Crystal record: ZrTiAs2 (P63mc)

The starting structure is a calculated one from the Open Quantum Materials Database.

r2SCAN: meta-GGA DFT (our DFT code), gave the structure
HSE06: hybrid DFT (our DFT code), relaxed for itself
PBEsol: plane-wave DFT (our DFT code), relaxed for itself

Computing times, on virtual CPUs of a shared AMD EPYC server
Method | k-points | One run
r2SCAN (our DFT code) | 12×12×3 | 36 s on 1 CPU
r2SCAN (VASP) | 12×12×3 | not given
PBEsol (our DFT code) | 12×12×3 | 28 s on 1 CPU
TM (VASP) | 12×12×3 | not given
r2SCAN+D3(BJ) (our DFT code) | 12×12×3 | 30 s on 1 CPU
HSE06 (our DFT code) | 10×10×3 | 38 s on 8 CPUs
PBEsol+DMFT (w2dynamics) | 12×12×4 | not given
One run is the wall time to compute the 8-atom cell from scratch, at fixed geometry with those k-points, plus any analysis of its bands, orbitals and charges, which differs between methods. DMFT's k-points and times are for primitive cells, which can have fewer atoms, and one run covers its bands and all the iterations of its loop.

HSE06 tends to make a metal's bands too wide and its moments too large, so a GGA is often nearer to measurement. The density of states is a broadened average over interpolated bands, and can be 20% or more from the value at the Fermi level itself.

Formation energy (eV/atom): r2SCAN gives −1.202, HSE06 gives −1.192, PBEsol gives −1.100
Volume per atom (Å³): r2SCAN gives 18.88, HSE06 gives 18.53, PBEsol gives 18.30
Bulk modulus (GPa): PBEsol gives 129
Density of states at E_F (states/eV per atom): r2SCAN gives 0.40, HSE06 gives 0.28, PBEsol gives 0.37
Shear modulus (GPa): PBEsol gives 74
Debye temperature from elasticity (K): PBEsol gives 421

It has no band gap in r2SCAN, and the states at the Fermi level are mainly Ti d and Zr d. It has none in HSE06 either. The machine-learned potential SevenNet-l3i5 disagrees on the shear modulus, giving 48 GPa. Dynamical mean-field theory (PBEsol+DMFT in w2dynamics; U = 3.7 eV and J = 0.57 eV on Ti d; a static U of 2 eV on As p) describes the paramagnet at 600 K. Such results depend on U and J, and some true Mott insulators stay metals. The paramagnet is a Fermi liquid. It has a mass enhancement of 1.1 and no large unscreened d moment.

At 0 K, PBEsol finds no imaginary vibration at the zone centre, though the machine-learned potential SevenNet-l3i5 finds it unstable, with imaginary vibration in a supercell of 32 atoms (down to 42i cm⁻¹).

data_ZrTiAs2
_symmetry_space_group_name_H-M 'P63mc'
_symmetry_Int_Tables_number 186
_cell_length_a 3.741
_cell_length_b 3.741
_cell_length_c 12.458
_cell_angle_alpha 90
_cell_angle_beta 90
_cell_angle_gamma 120
loop_
_atom_site_label
_atom_site_fract_x
_atom_site_fract_y
_atom_site_fract_z
Ti1 0.3333 0.6667 0.2662
As1 0 0 0.3732
As2 0.6667 0.3333 0.1396
Zr1 0.3333 0.6667 0.0001